Monoclinic SnCSe4 from first principles

SnCSe4 was modelled from SnSiO4 (C2/m; itself made from SiO2 by substitution) by replacing Si by C, then replacing O by Se.

Method
We optimised the atoms and lattice with plane-wave PBEsol in our DFT code, keeping the symmetry. We then ran r2SCAN (our DFT code) on the result. For comparison we relaxed it with the machine-learned potential MACE-MPA-0.

Computing times, on virtual CPUs of a shared Intel Xeon (Granite Rapids) server
Method | k-points | One run
PBEsol (our DFT code) | 6×6×5 | 2.1 min on 2 CPUs
r2SCAN (our DFT code) | 6×6×5 | 3.1 min on 2 CPUs
MACE-MPA-0 | n/a | under 1 s on 1 CPU
One run is the wall time to compute the 12-atom cell from scratch, at fixed geometry with those k-points, plus any analysis of its bands, orbitals and charges, which differs between methods.

An atom moved by 0.9 Å as the cell relaxed, so its bonds may not be those that it was built with. The cell's proportions changed by 43% as it relaxed. A machine-learned potential finds that this structure, once disturbed, distorts and gains at least 103 meV per atom. The density of states is a broadened average over interpolated bands, and can be 20% or more from the value at the Fermi level itself. The formation energy's elemental references include diamond-cubic C.

Structure
The crystal is monoclinic (C2/m). Its primitive cell in POSCAR format:
SnCSe4
1.0
5.9579 3.178 7.1176
5.9579 -3.178 7.1176
-3.7089 0 -11.9752
Se C Sn
8 2 2
Direct
0.1704 0.1704 0.4827
0.8296 0.8296 0.5173
0.0447 0.5383 0.9158
0.4617 0.9553 0.0842
0.9553 0.4617 0.0842
0.5383 0.0447 0.9158
0 0 0
0.5 0.5 0.5
0.932 0.932 0.0864
0.068 0.068 0.9136
0.626 0.626 0.4314
0.374 0.374 0.5686

Stability
At 0 K, MACE-MPA-0 finds it unstable, with imaginary vibration at the zone centre (down to 305i cm⁻¹). In PBEsol it is unstable against its elements.

Properties
Formation energy (eV/atom): PBEsol gives 0.323, MACE-MPA-0 gives 0.271
Volume per atom (Å³): PBEsol gives 23.81, MACE-MPA-0 gives 27.83
Density of states within 0.4 eV of E_F (states/eV per atom): PBEsol gives 0.39, r2SCAN gives 0.34

It has no band gap in PBEsol, and the states at the Fermi level are mainly Se p. Local-orbital PBE in the program CP2K has no result, as its relaxation didn't settle in 14 steps.